Relaxed structures: Pt2In3

In Pt2In3, one In atom in 18 (11-fold site) was replaced by Be or Y. All runs used one cell of 30 atoms, in which the atoms and the lattice relaxed.

Pt2In3 (P-3m1), relaxed in rMS-RPBEl (VASP):
{"group": "P-3m1", "cell": {"a": 4.566, "c": 5.556}, "sites": [["In", "1a", 0, 0, 0], ["In", "2d", "1/3", "2/3", 0.6509], ["Pt", "2d", "1/3", "2/3", 0.1602]]}

Be substituting for In (11-fold site) in Pt2In3 (P-3m1), 1 in 18, relaxed in r2SCAN (VASP):
{"group": "P31m", "cell": {"a": 7.886, "c": 11.06}, "sites": [["Be", "1a", 0, 0, 0.3316], ["In", "1a", 0, 0, 0.8235], ["In", "2b", "1/3", "2/3", 0.3255], ["In", "2b", "1/3", "2/3", 0.8258], ["In", "3c", 0, 0.3243, 0.1784], ["In", "3c", 0, 0.3303, 0.6727], ["In", "3c", 0, 0.6641, 0.4921], ["In", "3c", 0, 0.668, 0.0029], ["Pt", "1a", 0, 0, 0.0998], ["Pt", "1a", 0, 0, 0.5683], ["Pt", "2b", "1/3", "2/3", 0.0817], ["Pt", "2b", "1/3", "2/3", 0.5816], ["Pt", "3c", 0, 0.3225, 0.4176], ["Pt", "3c", 0, 0.3317, 0.9189]]}

Be substituting for In (11-fold site) in Pt2In3 (P-3m1), 1 in 18, relaxed in PBEsol (VASP):
{"group": "P31m", "cell": {"a": 7.841, "c": 10.989}, "sites": [["Be", "1a", 0, 0, 0.3334], ["In", "1a", 0, 0, 0.8234], ["In", "2b", "1/3", "2/3", 0.3248], ["In", "2b", "1/3", "2/3", 0.8253], ["In", "3c", 0, 0.3228, 0.1789], ["In", "3c", 0, 0.3299, 0.6733], ["In", "3c", 0, 0.6628, 0.4923], ["In", "3c", 0, 0.6671, 0.003], ["Pt", "1a", 0, 0, 0.0946], ["Pt", "1a", 0, 0, 0.5672], ["Pt", "2b", "1/3", "2/3", 0.0807], ["Pt", "2b", "1/3", "2/3", 0.5804], ["Pt", "3c", 0, 0.3207, 0.4187], ["Pt", "3c", 0, 0.3313, 0.9202]]}

Be substituting for In (11-fold site) in Pt2In3 (P-3m1), 1 in 18, relaxed in rMS-RPBEl (VASP):
{"group": "P31m", "cell": {"a": 7.879, "c": 11.02}, "sites": [["Be", "1a", 0, 0, 0.3363], ["In", "1a", 0, 0, 0.8224], ["In", "2b", "1/3", "2/3", 0.3248], ["In", "2b", "1/3", "2/3", 0.8257], ["In", "3c", 0, 0.321, 0.1793], ["In", "3c", 0, 0.3323, 0.6733], ["In", "3c", 0, 0.6646, 0.4923], ["In", "3c", 0, 0.6663, 0.0022], ["Pt", "1a", 0, 0, 0.0903], ["Pt", "1a", 0, 0, 0.5678], ["Pt", "2b", "1/3", "2/3", 0.0807], ["Pt", "2b", "1/3", "2/3", 0.5798], ["Pt", "3c", 0, 0.3224, 0.4195], ["Pt", "3c", 0, 0.3314, 0.9206]]}

Y substituting for In (11-fold site) in Pt2In3 (P-3m1), 1 in 18, relaxed in r2SCAN (VASP):
{"group": "P31m", "cell": {"a": 7.923, "c": 11.278}, "sites": [["In", "1a", 0, 0, 0.8287], ["In", "2b", "1/3", "2/3", 0.3251], ["In", "2b", "1/3", "2/3", 0.8248], ["In", "3c", 0, 0.3349, 0.674], ["In", "3c", 0, 0.3373, 0.1714], ["In", "3c", 0, 0.6679, 0.9994], ["In", "3c", 0, 0.6706, 0.5043], ["Pt", "1a", 0, 0, 0.0807], ["Pt", "1a", 0, 0, 0.5904], ["Pt", "2b", "1/3", "2/3", 0.081], ["Pt", "2b", "1/3", "2/3", 0.5812], ["Pt", "3c", 0, 0.3362, 0.916], ["Pt", "3c", 0, 0.3381, 0.4175], ["Y", "1a", 0, 0, 0.3279]]}

Y substituting for In (11-fold site) in Pt2In3 (P-3m1), 1 in 18, relaxed in PBEsol (VASP):
{"group": "P31m", "cell": {"a": 7.879, "c": 11.184}, "sites": [["In", "1a", 0, 0, 0.8282], ["In", "2b", "1/3", "2/3", 0.3242], ["In", "2b", "1/3", "2/3", 0.8241], ["In", "3c", 0, 0.3348, 0.6747], ["In", "3c", 0, 0.3366, 0.1724], ["In", "3c", 0, 0.6679, 0.9996], ["In", "3c", 0, 0.6706, 0.5036], ["Pt", "1a", 0, 0, 0.0799], ["Pt", "1a", 0, 0, 0.5889], ["Pt", "2b", "1/3", "2/3", 0.0793], ["Pt", "2b", "1/3", "2/3", 0.5792], ["Pt", "3c", 0, 0.3361, 0.9178], ["Pt", "3c", 0, 0.3375, 0.4191], ["Y", "1a", 0, 0, 0.3279]]}

Y substituting for In (11-fold site) in Pt2In3 (P-3m1), 1 in 18, relaxed in rMS-RPBEl (VASP):
{"group": "P31m", "cell": {"a": 7.917, "c": 11.231}, "sites": [["In", "1a", 0, 0, 0.8281], ["In", "2b", "1/3", "2/3", 0.3243], ["In", "2b", "1/3", "2/3", 0.8241], ["In", "3c", 0, 0.3345, 0.6748], ["In", "3c", 0, 0.3358, 0.172], ["In", "3c", 0, 0.6674, 0.9982], ["In", "3c", 0, 0.6703, 0.5045], ["Pt", "1a", 0, 0, 0.0786], ["Pt", "1a", 0, 0, 0.589], ["Pt", "2b", "1/3", "2/3", 0.079], ["Pt", "2b", "1/3", "2/3", 0.5792], ["Pt", "3c", 0, 0.3358, 0.9181], ["Pt", "3c", 0, 0.3383, 0.4201], ["Y", "1a", 0, 0, 0.3279]]}
